Crystal record: Ti2TaCo6Al3 (Pmm2)

The starting structure is that of TiCo3 (Pm-3m), with 1/3 of the Co replaced by Al and 1/3 of the Ti replaced by Ta in one ordered arrangement.

Structure relaxed by PBEsol in a DFT program. Relaxed separately: the machine-learned potential MACE-MPA-0.

Computing times, on virtual CPUs of a shared Intel Xeon (Granite Rapids) server
Method | k-points | One run
PBEsol | 8×9×3 | 81 s on 16 CPUs
MACE-MPA-0 | n/a | under 1 s on 1 CPU
One run is the wall time to compute the 12-atom cell from scratch, at fixed geometry with those k-points, plus any analysis of its bands, orbitals and charges, which differs between methods.

The spins were started parallel, and another order may lie lower.

Property | Method and value
Formation energy (eV/atom) | PBEsol gives −0.364, MACE-MPA-0 gives −0.352
Spin moment per atom (μB) | PBEsol gives 0.03
Volume per atom (Å³) | PBEsol gives 12.39, MACE-MPA-0 gives 12.77
Bulk modulus (GPa) | MACE-MPA-0 gives 176

It has no band gap in PBEsol, and the states at the Fermi level are mainly Co d. The force field EAM disagrees on the volume per atom, giving 13.89 Å³. r2SCAN in a DFT program has no result, as it didn't converge within the allowed steps.

At 0 K, MACE-MPA-0 finds no imaginary vibration in a supercell of 48 atoms.

data_Ti2TaCo6Al3
_symmetry_space_group_name_H-M 'Pmm2'
_symmetry_Int_Tables_number 25
_cell_length_a 3.353
_cell_length_b 3.9
_cell_length_c 11.368
_cell_angle_alpha 90
_cell_angle_beta 90
_cell_angle_gamma 90
loop_
_atom_site_label
_atom_site_fract_x
_atom_site_fract_y
_atom_site_fract_z
Al1 0 0.5 0.8341
Al2 0.5 0.5 0.6507
Al3 0 0.5 0.1786
Ti1 0 0 0.6453
Ti2 0 0 0.3484
Co1 0.5 0.5 0.0049
Co2 0.5 0 0.8287
Co3 0 0.5 0.499
Co4 0.5 0 0.4949
Co5 0.5 0.5 0.3411
Co6 0.5 0 0.1705
Ta1 0 0 0.004